Computed properties of Cu2NiSn (Amm2)

The starting structure is that of Cu3Sn (P6_3/mmc), with 1/3 of the Cu replaced by Ni in one ordered arrangement.

The geometry is from PBEsol (VASP, 500 eV cutoff) under symmetry constraints. Values from the machine-learned potential SevenNet-0 follow a separate relaxation.

Computing times, on virtual CPUs of a shared server
Method | k-points | One run
PBEsol (VASP) | 9×8×8 | not given
r2SCAN (GPAW) | 9×8×8 | 17 min on 8 CPUs
SevenNet-0 | n/a | under 1 s on 1 CPU
One run is the wall time to compute the 8-atom cell from scratch, at fixed geometry with those k-points, plus any analysis of its bands, orbitals and charges, which differs between methods.

The density of states is a broadened average over interpolated bands, and can be 20% or more from the value at the Fermi level itself. The properties listed below are for a state with no moment on Ni. The k-mesh alone can make changes of about 3% in the density of states, so its trend here is hardly resolved.

The crystal is orthorhombic (Amm2). Its primitive cell in POSCAR format:
Cu2NiSn
1.0
-4.2525 0 0
0 -2.715 4.6066
0 2.715 4.6066
Ni Cu Sn
2 4 2
Direct
0.5 0.6708 0.1629
0.5 0.1629 0.6708
0 0.8451 0.8451
0 0.8495 0.3122
0 0.3122 0.8495
0.5 0.1541 0.1541
0.5 0.666 0.666
0 0.3394 0.3394

At 0 K, SevenNet-0 finds no imaginary vibration in a supercell of 64 atoms.

Property | Method and value
Formation energy (eV/atom) | PBEsol gives −0.096, SevenNet-0 gives −0.079
Volume per atom (Å³) | PBEsol gives 13.30, SevenNet-0 gives 13.81
Bulk modulus (GPa) | SevenNet-0 gives 138
Density of states at E_F (states/eV per atom) | PBEsol gives 0.43

It has no band gap in PBEsol.

A sample of this composition has been made, with a cell that fits Fm-3m (Schmetterer et al., 2014).